Orthorhombic YZn3Ni2 from first principles

This crystal was built from YFe5 (P6/mmm) by replacing Fe by Co, then replacing 60% of the Co by Zn in an ordered pattern, then replacing Co by Ni.

The geometry is from r2SCAN (500 eV cutoff) under symmetry constraints. Values from the hybrid HSE06, PBEsol and the machine-learned potential PET-OMat-S follow a separate relaxation.

Computing times, on virtual CPUs of a shared AMD EPYC server
Method | k-points | One run
r2SCAN | 8×8×9 | 52 s on 1 CPU
PBEsol | 8×8×9 | 38 s on 1 CPU
r2SCAN+rVV10 | 8×8×9 | 38 s on 1 CPU
HSE06 | 7×7×7 | 60 s on 4 CPUs
PET-OMat-S | n/a | under 1 s on 1 CPU
PBEsol+DMFT (w2dynamics) | 8×8×8 | not given
One run is the wall time to compute the 6-atom cell from scratch, at fixed geometry with those k-points, plus any analysis of its bands, orbitals and charges, which differs between methods. DMFT's k-points and times are for primitive cells, which can have fewer atoms, and one run covers its bands and all the iterations of its loop.

The properties listed below are for a state with no moment on Ni. HSE06 tends to make a metal's bands too wide and its moments too large, so a GGA is often nearer to measurement. The density of states is a broadened average over interpolated bands, and can be 20% or more from the value at the Fermi level itself.

Property | r2SCAN | HSE06 | PBEsol | PET-OMat-S
Formation energy (eV/atom) | −0.366 | −0.332 | −0.367 | −0.372
Volume per atom (Å³) | 15.07 | 15.48 | 14.81 | 15.47
Bulk modulus (GPa) | n/a | 105 | 121 | 105
Density of states at E_F (states/eV per atom) | 0.55 | 0.45 | 0.58 | n/a
Shear modulus (GPa) | n/a | 45 | 56 | 52
Debye temperature from elasticity (K) | n/a | 336 | 368 | 358
Highest phonon at Γ (cm⁻¹) | 277 | 264 | n/a | 271

It has no band gap in r2SCAN. It has none in HSE06 either. Dynamical mean-field theory (PBEsol+DMFT in w2dynamics; U = 8.5 eV and J = 0.93 eV on Ni d) describes the paramagnet at 600 K. Such results depend on U and J. The paramagnet is a Fermi liquid. It has a mass enhancement of 1.2 and no large unscreened d moment.

At 0 K, r2SCAN finds a vibration that is very soft or unstable.

The crystal is orthorhombic (Cmmm). Its primitive cell in POSCAR format:
YZn3Ni2
1.0
5.1349 0.013 0
-2.5562 4.4274 0
0 0 3.9724
Zn Ni Y
3 2 1
Direct
0.3545 0.6773 0
0.6455 0.3227 0
0 0.5 0.5
0.5 0 0.5
0.5 0.5 0.5
0 0 0